Relaxed structures: Sn3GeO8

A uniaxial stress strained Sn3GeO8 along [010]. Positive strain is tensile. Indices refer to the conventional cell of the ordered crystal (Cmmm). On the tetragonal axes of the simpler crystal in which Ge and Sn aren't told apart, [010] is of the type <110>. The atoms and the rest of the lattice relaxed, so that the only stress is the imposed one.

Sn3GeO8 (Cmmm), -1% uniaxial strain along [010], relaxed in PBEsol (VASP):
{"group": "Cmmm", "cell": {"a": 6.573, "b": 6.604, "c": 6.3}, "sites": [["Ge", "2a", 0, 0, 0], ["O", "4i", 0, 0.2913, 0], ["O", "4j", 0, 0.3075, 0.5], ["O", "8o", 0.1875, 0, 0.2337], ["Sn", "2d", 0, 0, 0.5], ["Sn", "4l", 0, 0.5, 0.2431]]}

Sn3GeO8 (Cmmm), +1% uniaxial strain along [010], relaxed in PBEsol (VASP):
{"group": "Cmmm", "cell": {"a": 6.622, "b": 6.706, "c": 6.256}, "sites": [["Ge", "2a", 0, 0, 0], ["O", "4g", 0.208, 0.5, 0], ["O", "4h", 0.1925, 0.5, 0.5], ["O", "8n", 0, 0.1874, 0.2337], ["Sn", "2d", 0, 0, 0.5], ["Sn", "4l", 0, 0.5, 0.2434]]}

Sn3GeO8 (Cmmm), +2% uniaxial strain along [010], relaxed in PBEsol (VASP):
{"group": "Cmmm", "cell": {"a": 6.632, "b": 6.772, "c": 6.236}, "sites": [["Ge", "2a", 0, 0, 0], ["O", "4g", 0.2077, 0.5, 0], ["O", "4h", 0.1924, 0.5, 0.5], ["O", "8n", 0, 0.1872, 0.2337], ["Sn", "2d", 0, 0, 0.5], ["Sn", "4l", 0, 0.5, 0.2435]]}

Sn3GeO8 (Cmmm), +2% uniaxial strain along [010], other dimensions held, relaxed in PBEsol (VASP):
{"group": "Cmmm", "cell": {"a": 6.613, "b": 6.772, "c": 6.278}, "sites": [["Ge", "2a", 0, 0, 0], ["O", "4g", 0.2075, 0.5, 0], ["O", "4h", 0.1921, 0.5, 0.5], ["O", "8n", 0, 0.1871, 0.2338], ["Sn", "2d", 0, 0, 0.5], ["Sn", "4l", 0, 0.5, 0.2435]]}
